Relaxed structures: TaN

Hydrostatic pressure was applied to TaN. The atoms and the lattice relaxed at each pressure.

TaN (P-62m), at 3 GPa, relaxed in PBEsol (our DFT code):
{"group": "P-62m", "cell": {"a": 5.164, "c": 2.887}, "sites": [["N", "3f", 0, 0.3937, 0], ["Ta", "1a", 0, 0, 0], ["Ta", "2d", "1/3", "2/3", 0.5]]}

TaN (P-62m), at 3 GPa, relaxed in LDA (Quantum ESPRESSO):
{"group": "P-62m", "cell": {"a": 5.136, "c": 2.868}, "sites": [["N", "3f", 0, 0.3939, 0], ["Ta", "1a", 0, 0, 0], ["Ta", "2d", "1/3", "2/3", 0.5]]}

TaN (P-62m), at 3 GPa, relaxed in r2SCAN (our DFT code):
{"group": "P-62m", "cell": {"a": 5.185, "c": 2.9}, "sites": [["N", "3f", 0, 0.3927, 0], ["Ta", "1a", 0, 0, 0], ["Ta", "2d", "1/3", "2/3", 0.5]]}

TaN (P-62m), at 6 GPa, relaxed in PBEsol (our DFT code):
{"group": "P-62m", "cell": {"a": 5.148, "c": 2.88}, "sites": [["N", "3f", 0, 0.394, 0], ["Ta", "1a", 0, 0, 0], ["Ta", "2d", "1/3", "2/3", 0.5]]}

TaN (P-62m), at 6 GPa, relaxed in LDA (Quantum ESPRESSO):
{"group": "P-62m", "cell": {"a": 5.121, "c": 2.861}, "sites": [["N", "3f", 0, 0.3942, 0], ["Ta", "1a", 0, 0, 0], ["Ta", "2d", "1/3", "2/3", 0.5]]}

TaN (P-62m), at 9 GPa, relaxed in PBEsol (our DFT code):
{"group": "P-62m", "cell": {"a": 5.133, "c": 2.873}, "sites": [["N", "3f", 0, 0.3944, 0], ["Ta", "1a", 0, 0, 0], ["Ta", "2d", "1/3", "2/3", 0.5]]}

TaN (P-62m), at 9 GPa, relaxed in LDA (Quantum ESPRESSO):
{"group": "P-62m", "cell": {"a": 5.106, "c": 2.855}, "sites": [["N", "3f", 0, 0.3946, 0], ["Ta", "1a", 0, 0, 0], ["Ta", "2d", "1/3", "2/3", 0.5]]}

TaN (P-62m), at 9 GPa, relaxed in r2SCAN (our DFT code):
{"group": "P-62m", "cell": {"a": 5.154, "c": 2.886}, "sites": [["N", "3f", 0, 0.3934, 0], ["Ta", "1a", 0, 0, 0], ["Ta", "2d", "1/3", "2/3", 0.5]]}
